Relaxed structures: Hf3SSeTe4

One point defect at a time was put into Hf3SSeTe4: Te vacancy (site 3 of 4); Hf vacancy (next to 3 S). The perfect cell has 36 atoms. Its lattice was held, and the atoms relaxed.

Hf3SSeTe4 (P3m1), relaxed in r2SCAN+D3(BJ):
{"group": "P3m1", "cell": {"a": 3.875, "c": 19.681}, "sites": [["Hf", "1a", 0, 0, 0.3418], ["Hf", "1a", 0, 0, 0.6691], ["Hf", "1a", 0, 0, 0.9851], ["S", "1c", "2/3", "1/3", 0.9217], ["Se", "1b", "1/3", "2/3", 0.416], ["Te", "1b", "1/3", "2/3", 0.0785], ["Te", "1b", "1/3", "2/3", 0.7599], ["Te", "1c", "2/3", "1/3", 0.2494], ["Te", "1c", "2/3", "1/3", 0.5784]]}

Hf3SSeTe4 (P3m1), relaxed in r2SCAN+rVV10:
{"group": "P3m1", "cell": {"a": 3.875, "c": 19.711}, "sites": [["Hf", "1b", "1/3", "2/3", 0.0147], ["Hf", "1b", "1/3", "2/3", 0.331], ["Hf", "1b", "1/3", "2/3", 0.6582], ["S", "1c", "2/3", "1/3", 0.0782], ["Se", "1a", 0, 0, 0.584], ["Te", "1a", 0, 0, 0.2402], ["Te", "1a", 0, 0, 0.9214], ["Te", "1c", "2/3", "1/3", 0.4217], ["Te", "1c", "2/3", "1/3", 0.7506]]}

A neutral Te vacancy (site 3 of 4) in Hf3SSeTe4 (P3m1), 36-atom cell, relaxed in r2SCAN+D3(BJ):
{"group": "P3m1", "cell": {"a": 7.75, "c": 19.681}, "sites": [["Hf", "1b", "1/3", "2/3", 0.3404], ["Hf", "1b", "1/3", "2/3", 0.6691], ["Hf", "1b", "1/3", "2/3", 0.9868], ["Hf", "3d", 0.331, 0.1655, 0.3428], ["Hf", "3d", 0.3332, 0.1666, 0.6691], ["Hf", "3d", 0.3334, 0.1667, 0.9855], ["S", "1a", 0, 0, 0.922], ["S", "3d", 0.001, 0.5005, 0.9226], ["Se", "1c", "2/3", "1/3", 0.414], ["Se", "3d", 0.1671, 0.3342, 0.415], ["Te", "1a", 0, 0, 0.5783], ["Te", "1c", "2/3", "1/3", 0.0788], ["Te", "1c", "2/3", "1/3", 0.7597], ["Te", "3d", 0, 0.5, 0.5783], ["Te", "3d", 0.1658, 0.3315, 0.0795], ["Te", "3d", 0.1667, 0.3334, 0.7598], ["Te", "3d", 0.501, 0.0019, 0.2488]]}

A neutral Te vacancy (site 3 of 4) in Hf3SSeTe4 (P3m1), 36-atom cell, relaxed in rVV10:
{"group": "P3m1", "cell": {"a": 7.818, "c": 19.687}, "sites": [["Hf", "1b", "1/3", "2/3", 0.3397], ["Hf", "1b", "1/3", "2/3", 0.6692], ["Hf", "1b", "1/3", "2/3", 0.9869], ["Hf", "3d", 0.3331, 0.1666, 0.6693], ["Hf", "3d", 0.3335, 0.1667, 0.9852], ["Hf", "3d", 0.337, 0.1685, 0.3424], ["S", "1a", 0, 0, 0.9209], ["S", "3d", 0.0013, 0.5006, 0.9216], ["Se", "1c", "2/3", "1/3", 0.4166], ["Se", "3d", 0.1657, 0.3313, 0.4157], ["Te", "1a", 0, 0, 0.5765], ["Te", "1c", "2/3", "1/3", 0.0805], ["Te", "1c", "2/3", "1/3", 0.7618], ["Te", "3d", 0.0001, 0.5001, 0.5764], ["Te", "3d", 0.1655, 0.331, 0.0813], ["Te", "3d", 0.1667, 0.3335, 0.7619], ["Te", "3d", 0.5009, 0.0017, 0.2464]]}

A neutral Te vacancy (site 3 of 4) in Hf3SSeTe4 (P3m1), 36-atom cell, relaxed in r2SCAN+rVV10:
{"group": "P3m1", "cell": {"a": 7.749, "c": 19.711}, "sites": [["Hf", "1b", "1/3", "2/3", 0.3404], ["Hf", "1b", "1/3", "2/3", 0.6689], ["Hf", "1b", "1/3", "2/3", 0.9869], ["Hf", "3d", 0.3319, 0.166, 0.3428], ["Hf", "3d", 0.3332, 0.1666, 0.669], ["Hf", "3d", 0.3334, 0.1667, 0.9856], ["S", "1a", 0, 0, 0.922], ["S", "3d", 0.001, 0.5005, 0.9226], ["Se", "1c", "2/3", "1/3", 0.4143], ["Se", "3d", 0.1669, 0.3339, 0.415], ["Te", "1a", 0, 0, 0.5782], ["Te", "1c", "2/3", "1/3", 0.0789], ["Te", "1c", "2/3", "1/3", 0.7596], ["Te", "3d", 0, 0.5, 0.5782], ["Te", "3d", 0.1658, 0.3316, 0.0795], ["Te", "3d", 0.1667, 0.3334, 0.7597], ["Te", "3d", 0.5009, 0.0019, 0.2488]]}

A neutral Hf vacancy (next to 3 S) in Hf3SSeTe4 (P3m1), 36-atom cell, relaxed in r2SCAN+D3(BJ) (doubtful: the cell, or its vacuum, may be too small for this result):
{"group": "P3m1", "cell": {"a": 7.75, "c": 19.681}, "sites": [["Hf", "1a", 0, 0, 0.3452], ["Hf", "1a", 0, 0, 0.6704], ["Hf", "3d", 0.0002, 0.5001, 0.6707], ["Hf", "3d", 0.0005, 0.5002, 0.3459], ["Hf", "3d", 0.0133, 0.5067, 0.9712], ["S", "1c", "2/3", "1/3", 0.9143], ["S", "3d", 0.1676, 0.3352, 0.9188], ["Se", "1b", "1/3", "2/3", 0.4202], ["Se", "3d", 0.3323, 0.1661, 0.4197], ["Te", "1b", "1/3", "2/3", 0.0737], ["Te", "1b", "1/3", "2/3", 0.7612], ["Te", "1c", "2/3", "1/3", 0.2552], ["Te", "1c", "2/3", "1/3", 0.5797], ["Te", "3d", 0.1667, 0.3334, 0.5796], ["Te", "3d", 0.1669, 0.3338, 0.2528], ["Te", "3d", 0.3326, 0.1663, 0.761], ["Te", "3d", 0.3991, 0.1996, 0.0788]]}

A neutral Hf vacancy (next to 3 S) in Hf3SSeTe4 (P3m1), 36-atom cell, relaxed in rVV10 (doubtful: the cell, or its vacuum, may be too small for this result):
{"group": "P3m1", "cell": {"a": 7.818, "c": 19.687}, "sites": [["Hf", "1b", "1/3", "2/3", 0.3443], ["Hf", "1b", "1/3", "2/3", 0.6709], ["Hf", "3d", 0.3336, 0.1668, 0.6713], ["Hf", "3d", 0.3337, 0.1669, 0.345], ["Hf", "3d", 0.3458, 0.1729, 0.972], ["S", "1a", 0, 0, 0.9141], ["S", "3d", 0.5016, 0.0031, 0.9179], ["Se", "1c", "2/3", "1/3", 0.421], ["Se", "3d", 0.1673, 0.3346, 0.4205], ["Te", "1a", 0, 0, 0.2525], ["Te", "1a", 0, 0, 0.5782], ["Te", "1c", "2/3", "1/3", 0.0763], ["Te", "1c", "2/3", "1/3", 0.7637], ["Te", "3d", 0.1388, 0.2775, 0.0801], ["Te", "3d", 0.1671, 0.3342, 0.7635], ["Te", "3d", 0.5, 0.0001, 0.578], ["Te", "3d", 0.5002, 0.0005, 0.2497]]}

A neutral Hf vacancy (next to 3 S) in Hf3SSeTe4 (P3m1), 36-atom cell, relaxed in r2SCAN+rVV10 (doubtful: the cell, or its vacuum, may be too small for this result):
{"group": "P3m1", "cell": {"a": 7.749, "c": 19.711}, "sites": [["Hf", "1a", 0, 0, 0.3452], ["Hf", "1a", 0, 0, 0.6704], ["Hf", "3d", 0.0002, 0.5001, 0.6708], ["Hf", "3d", 0.0004, 0.5002, 0.3459], ["Hf", "3d", 0.0132, 0.5066, 0.9713], ["S", "1c", "2/3", "1/3", 0.9143], ["S", "3d", 0.1676, 0.3352, 0.9187], ["Se", "1b", "1/3", "2/3", 0.4201], ["Se", "3d", 0.3323, 0.1661, 0.4197], ["Te", "1b", "1/3", "2/3", 0.0737], ["Te", "1b", "1/3", "2/3", 0.7613], ["Te", "1c", "2/3", "1/3", 0.2551], ["Te", "1c", "2/3", "1/3", 0.5797], ["Te", "3d", 0.1667, 0.3335, 0.5796], ["Te", "3d", 0.1669, 0.3338, 0.2527], ["Te", "3d", 0.3326, 0.1663, 0.7611], ["Te", "3d", 0.3986, 0.1993, 0.0787]]}
